Crystal record: Nb2RuCo (P4/mmm)

This crystal was built from Ta2RuCo (P4/mmm; itself made from TiRu by substitution) by replacing Ta by Nb.

PBEsol: plane-wave DFT (our DFT code), gave the structure
MACE-MPA-0: machine-learned potential, relaxed for itself
optB86b-vdW: plane-wave DFT (VASP), relaxed for itself

Computing times, on virtual CPUs of a shared Intel Xeon (Granite Rapids) server
Method | k-points | One run
PBEsol (our DFT code) | 13×13×6 | 2.2 min on 1 CPU
optB86b-vdW (VASP) | 13×13×6 | not given
MACE-MPA-0 | n/a | under 1 s on 1 CPU
One run is the wall time to compute the 4-atom cell from scratch, at fixed geometry with those k-points, plus any analysis of its bands, orbitals and charges, which differs between methods.

A machine-learned potential finds that this structure, once disturbed, distorts and gains at least 45 meV per atom. The density of states is a broadened average over interpolated bands, and can be 20% or more from the value at the Fermi level itself. The Fermi velocity is from interpolated bands, which at times puts it 10 to 20% too low. Bulk Nb2RuCo was computed with parallel spins. At its relaxed geometry under PBEsol, the lower of two antiparallel starts ends about 30 meV per magnetic atom lower, so the moment, gap and stability given are not the ground state's.

Tetragonal, P4/mmm (No. 123), with a = 3.011 Å, c = 6.516 Å
Co 1c (1/2, 1/2, 0)
Ru 1d (1/2, 1/2, 1/2)
Nb 2g (0, 0, 0.241)

Property | PBEsol | MACE-MPA-0 | optB86b-vdW
Formation energy (eV/atom) | −0.101 | −0.113 | −0.089
Spin moment per atom (μB) | 0.38 | n/a | 0.39
Volume per atom (Å³) | 14.77 | 15.36 | 15.09
Bulk modulus (GPa) | 227 | 201 | n/a
Density of states at E_F (states/eV per atom) | 1.09 | n/a | 1.12
Shear modulus (GPa) | 47 | 44 | n/a
Debye temperature from elasticity (K) | 303 | 294 | n/a
Highest phonon at Γ (cm⁻¹) | 218 | 207 | n/a
Mean Fermi velocity (10⁵ m/s) | 2.9 | n/a | 2.8

It has no band gap in PBEsol, and the states at the Fermi level are mainly Nb d and Co d.

At 0 K, PBEsol finds no imaginary vibration at the zone centre, though MACE-MPA-0 finds it unstable, with imaginary vibration at the zone centre (down to 26i cm⁻¹).